Crystal record: ZrNbMo2 (Fm-3m)

This crystal was derived from TaNbMo2 (Fm-3m; itself made from TiRu2Al by substitution) by replacing Ta by Zr.

We optimised the atoms and lattice with plane-wave PBEsol, keeping the symmetry. For comparison we relaxed it with the machine-learned potential MACE-MPA-0.

Computing times, on virtual CPUs of a shared Intel Xeon (Granite Rapids) server
Method | k-points | One run
PBEsol | 9×9×9 | 12 s on 1 CPU
r2SCAN | 9×9×9 | 10 s on 1 CPU
MACE-MPA-0 | n/a | under 1 s on 1 CPU
One run is the wall time to compute the 4-atom cell from scratch, at fixed geometry with those k-points, plus any analysis of its bands, orbitals and charges, which differs between methods.

PBEsol: This metal's phonons change too much with the k-mesh or smearing to give. The plasma energy is the unscreened one, from the bands' slopes on the Fermi surface, which was sampled on a fine grid of its own, and not on the k-mesh. It is not the plasmon's energy, which is shifted by transitions between bands. Among metals that have been measured, Drude fits to optical data mostly come within 10% of such values for simple and noble metals. They are up to about 40% lower for transition metals and their compounds, and lower still for strongly correlated ones. The resistivity is only the part that phonons cause in a perfect, ordered crystal, by the Boltzmann equation with harmonic phonons and no thermal expansion. In tests, half of 39 compounds measured 1.2 to 2 times PBEsol's, in part from their defects. A third measured more, carbides often several times as much, and a few somewhat less.

The crystal is cubic (Fm-3m). Its primitive cell in JSON:
{"lattice_angstrom": [[0.0, 3.2424, 3.2424], [3.2424, 0.0, 3.2424], [3.2424, 3.2424, 0.0]], "species": ["Nb", "Mo", "Mo", "Zr"], "fractional": [[0.0, 0.0, 0.0], [0.75, 0.75, 0.75], [0.25, 0.25, 0.25], [0.5, 0.5, 0.5]]}

Formation energy (eV/atom): PBEsol gives −0.021, MACE-MPA-0 gives −0.009
Volume per atom (Å³): PBEsol gives 17.04, MACE-MPA-0 gives 17.90
Resistivity from phonons at 300 K (mean over directions), in μΩ cm: PBEsol gives 10.74
Drude plasma energy (mean over directions), in eV: PBEsol gives 8.22

It has no band gap in PBEsol.

At 0 K, PBEsol finds no imaginary vibration in a supercell of 108 atoms.